Relaxed structures: Ta8Co15IrAl8

A second Ir atom was put on Co sites at different distances from the first, in Ir-doped TaCo2Al. All runs used one cell of 32 atoms, in which the atoms and the lattice relaxed.

Ta8Co15IrAl8 (F-43m), spin-polarized, relaxed in r2SCAN:
{"group": "F-43m", "cell": {"a": 11.896}, "sites": [["Al", "16e", 0.1242, 0.1242, 0.3758], ["Al", "16e", 0.1272, 0.1272, 0.8728], ["Co", "4b", 0, 0, 0.5], ["Co", "4c", 0.25, 0.25, 0.25], ["Co", "4d", 0.25, 0.25, 0.75], ["Co", "24f", 0, 0, 0.2496], ["Co", "24g", 0.0003, 0.25, 0.75], ["Ir", "4a", 0, 0, 0], ["Ta", "16e", 0.1249, 0.1249, 0.6249], ["Ta", "16e", 0.1277, 0.1277, 0.1277]]}

Ta8Co15IrAl8 (F-43m), spin-polarized, relaxed in PBEsol:
{"group": "F-43m", "cell": {"a": 11.825}, "sites": [["Al", "16e", 0.1241, 0.1241, 0.3759], ["Al", "16e", 0.1274, 0.1274, 0.8726], ["Co", "4b", 0, 0, 0.5], ["Co", "4c", 0.25, 0.25, 0.25], ["Co", "4d", 0.25, 0.25, 0.75], ["Co", "24f", 0, 0, 0.2492], ["Co", "24g", 0.0004, 0.25, 0.75], ["Ir", "4a", 0, 0, 0], ["Ta", "16e", 0.1249, 0.1249, 0.6249], ["Ta", "16e", 0.1281, 0.1281, 0.1281]]}

Ta4Co7IrAl4 (Immm), close pair, spin-polarized, relaxed in r2SCAN:
{"group": "Immm", "cell": {"a": 8.452, "b": 8.458, "c": 11.922}, "sites": [["Al", "4e", 0.2408, 0.5, 0.5], ["Al", "4f", 0.2464, 0, 0.5], ["Al", "8l", 0, 0.2532, 0.2527], ["Co", "4i", 0, 0, 0.3734], ["Co", "4j", 0, 0.5, 0.1251], ["Co", "4j", 0, 0.5, 0.3756], ["Co", "16o", 0.2498, 0.2501, 0.3749], ["Ir", "4i", 0, 0, 0.1243], ["Ta", "4g", 0, 0.2606, 0], ["Ta", "4h", 0, 0.2486, 0.5], ["Ta", "8m", 0.2453, 0.5, 0.2478]]}

Ta4Co7IrAl4 (Immm), close pair, spin-polarized, relaxed in PBEsol:
{"group": "Immm", "cell": {"a": 8.386, "b": 8.388, "c": 11.884}, "sites": [["Al", "4e", 0.2407, 0.5, 0.5], ["Al", "4f", 0.246, 0, 0.5], ["Al", "8l", 0, 0.253, 0.2531], ["Co", "4i", 0, 0, 0.373], ["Co", "4j", 0, 0.5, 0.126], ["Co", "4j", 0, 0.5, 0.3763], ["Co", "16o", 0.2498, 0.2495, 0.1251], ["Ir", "4i", 0, 0, 0.124], ["Ta", "4g", 0, 0.2629, 0], ["Ta", "4h", 0, 0.2491, 0.5], ["Ta", "8m", 0.2441, 0.5, 0.2475]]}

Ta4Co7IrAl4 (Amm2), middle pair, spin-polarized, relaxed in r2SCAN:
{"group": "Amm2", "cell": {"a": 4.223, "b": 8.449, "c": 11.955}, "sites": [["Al", "2a", 0, 0, 0.252], ["Al", "2a", 0, 0, 0.7451], ["Al", "4e", 0.5, 0.2444, 0.5014], ["Co", "2b", 0.5, 0, 0.1248], ["Co", "2b", 0.5, 0, 0.3753], ["Co", "2b", 0.5, 0, 0.6254], ["Co", "4d", 0, 0.2496, 0.875], ["Co", "4d", 0, 0.2498, 0.6249], ["Ir", "2b", 0.5, 0, 0.8742], ["Ta", "2a", 0, 0, 0.0055], ["Ta", "2a", 0, 0, 0.4999], ["Ta", "4e", 0.5, 0.2445, 0.2475]]}

Ta4Co7IrAl4 (Amm2), middle pair, spin-polarized, relaxed in PBEsol:
{"group": "Amm2", "cell": {"a": 4.197, "b": 8.395, "c": 11.879}, "sites": [["Al", "2a", 0, 0, 0.2522], ["Al", "2a", 0, 0, 0.7448], ["Al", "4e", 0.5, 0.2439, 0.5014], ["Co", "2b", 0.5, 0, 0.1243], ["Co", "2b", 0.5, 0, 0.3753], ["Co", "2b", 0.5, 0, 0.6258], ["Co", "4d", 0, 0.2488, 0.875], ["Co", "4d", 0, 0.2495, 0.6249], ["Ir", "2b", 0.5, 0, 0.8743], ["Ta", "2a", 0, 0, 0.0063], ["Ta", "2a", 0, 0, 0.5], ["Ta", "4e", 0.5, 0.2439, 0.2471]]}

Ta4Co7IrAl4 (Fd-3m), far pair, spin-polarized, relaxed in r2SCAN:
{"group": "Fd-3m", "origin": 2, "cell": {"a": 11.948}, "sites": [["Al", "16c", 0, 0, 0], ["Al", "16d", 0, 0, 0.5], ["Co", "8a", 0.125, 0.125, 0.125], ["Co", "48f", 0.124, 0.375, 0.875], ["Ir", "8b", 0.125, 0.125, 0.625], ["Ta", "32e", 0.003, 0.003, 0.247]]}

Ta4Co7IrAl4 (Fd-3m), far pair, spin-polarized, relaxed in PBEsol:
{"group": "Fd-3m", "origin": 2, "cell": {"a": 11.872}, "sites": [["Al", "16c", 0, 0, 0], ["Al", "16d", 0, 0, 0.5], ["Co", "8a", 0.125, 0.125, 0.125], ["Co", "48f", 0.1235, 0.375, 0.875], ["Ir", "8b", 0.125, 0.125, 0.625], ["Ta", "32e", 0.0032, 0.0032, 0.2468]]}
